Relaxed structures: ScZrCoSi2

One point defect at a time was put into ScZrCoSi2: Zr vacancy; Co-on-Zr antisite. The perfect cell has 30 atoms. Its lattice was held, and the atoms relaxed.

A neutral Zr vacancy in ScZrCoSi2 (C2/m), 30-atom cell, relaxed in r2SCAN:
29
Lattice="4.9292 5.8477 -0.0053 -4.9292 5.8477 0.0053 -4.4911 0 8.2436" pbc="T T T"
Si 1.098 1.956 0.587
Si 1.094 5.848 0.565
Si 1.098 9.739 0.587
Co 2.144 3.9 1.007
Co -2.794 5.848 1.028
Co 2.144 7.795 1.007
Sc -0.781 3.889 1.424
Sc 4.132 5.848 1.371
Sc -0.781 7.806 1.424
Si -1.561 1.934 3.122
Si -1.532 5.848 3.062
Si -1.561 9.761 3.122
Zr -3.598 3.88 3.294
Zr 1.35 5.848 3.283
Zr -3.598 7.815 3.294
Zr -0.832 3.937 4.939
Zr -0.832 7.758 4.939
Si -2.818 5.848 5.136
Si -2.883 1.955 5.186
Si -2.883 9.74 5.186
Sc -3.752 3.919 6.801
Sc -8.616 5.848 6.849
Sc -3.752 7.776 6.801
Co -1.726 5.848 7.232
Co -6.682 3.868 7.292
Co -6.682 7.827 7.292
Si -5.721 5.848 7.54
Si -5.62 1.945 7.665
Si -5.62 9.75 7.665

A neutral Zr vacancy in ScZrCoSi2 (C2/m), 30-atom cell, relaxed in PBEsol:
29
Lattice="4.8954 5.8098 0.0007 -4.8954 5.8098 -0.0007 -4.4503 0 8.1874" pbc="T T T"
Si 1.09 1.944 0.588
Si 1.076 5.81 0.556
Si 1.09 9.676 0.588
Co 2.132 3.879 1.02
Co -2.766 5.81 1.024
Co 2.132 7.741 1.02
Sc -0.771 3.863 1.416
Sc 4.12 5.81 1.375
Sc -0.771 7.757 1.416
Si -1.513 5.81 3.04
Si -1.536 1.919 3.1
Si -1.536 9.7 3.1
Zr -3.568 3.849 3.271
Zr 1.338 5.81 3.26
Zr -3.568 7.77 3.271
Zr -0.823 3.912 4.913
Zr -0.823 7.708 4.913
Si -2.812 5.81 5.106
Si -2.862 1.936 5.151
Si -2.862 9.684 5.151
Sc -3.726 3.889 6.75
Sc -3.726 7.731 6.75
Sc -8.557 5.81 6.797
Co -6.626 3.838 7.226
Co -1.708 5.81 7.173
Co -6.626 7.781 7.226
Si -5.664 5.81 7.468
Si -5.566 1.927 7.613
Si -5.566 9.692 7.613

A neutral Co-on-Zr antisite in ScZrCoSi2 (C2/m), 30-atom cell, spin-polarized, relaxed in r2SCAN:
30
Lattice="4.9292 5.8477 -0.0053 -4.9292 5.8477 0.0053 -4.4911 0 8.2436" pbc="T T T"
Si 1.116 5.848 0.545
Si 1.141 1.959 0.576
Si 1.141 9.737 0.576
Co -2.796 5.848 1.047
Co 2.15 3.914 1.066
Co 2.15 7.782 1.066
Sc -0.77 3.878 1.417
Sc 4.165 5.848 1.391
Sc -0.77 7.818 1.417
Si -1.538 1.923 3.137
Si -1.554 5.848 3.061
Si -1.538 9.773 3.137
Zr -3.605 3.88 3.313
Zr 1.329 5.848 3.297
Zr -3.605 7.815 3.313
Zr -0.828 3.928 4.944
Zr -0.828 7.767 4.944
Co -6.115 5.848 4.982
Si -2.855 5.848 5.136
Si -2.888 1.937 5.17
Si -2.888 9.758 5.17
Sc -3.731 3.897 6.806
Sc -8.624 5.848 6.829
Sc -3.731 7.799 6.806
Co -6.639 3.887 7.195
Co -1.72 5.848 7.18
Co -6.639 7.808 7.195
Si -5.659 5.848 7.581
Si -5.619 1.943 7.678
Si -5.619 9.753 7.678

A neutral Co-on-Zr antisite in ScZrCoSi2 (C2/m), 30-atom cell, spin-polarized, relaxed in PBEsol:
30
Lattice="4.8954 5.8098 0.0007 -4.8954 5.8098 -0.0007 -4.4503 0 8.1874" pbc="T T T"
Si 1.056 5.81 0.522
Si 1.133 1.951 0.589
Si 1.133 9.669 0.589
Co 2.147 3.908 1.047
Co -2.735 5.81 0.993
Co 2.147 7.712 1.047
Sc -0.778 3.832 1.425
Sc -5.609 5.81 1.398
Sc -0.778 7.788 1.425
Si -1.544 5.81 3.031
Si -1.501 1.871 3.144
Si -1.501 9.749 3.144
Zr 1.301 5.81 3.246
Zr -3.571 3.809 3.294
Zr -3.571 7.81 3.294
Zr -0.83 3.918 4.924
Co -5.959 5.81 4.907
Zr -0.83 7.702 4.924
Si -2.853 1.899 5.147
Si -2.883 5.81 5.103
Si -2.853 9.721 5.147
Sc -3.724 3.866 6.741
Sc -3.724 7.754 6.741
Sc -8.564 5.81 6.799
Co -6.596 3.853 7.178
Co -1.72 5.81 7.163
Co -6.596 7.767 7.178
Si -5.616 5.81 7.434
Si -5.563 1.921 7.618
Si -5.563 9.699 7.618
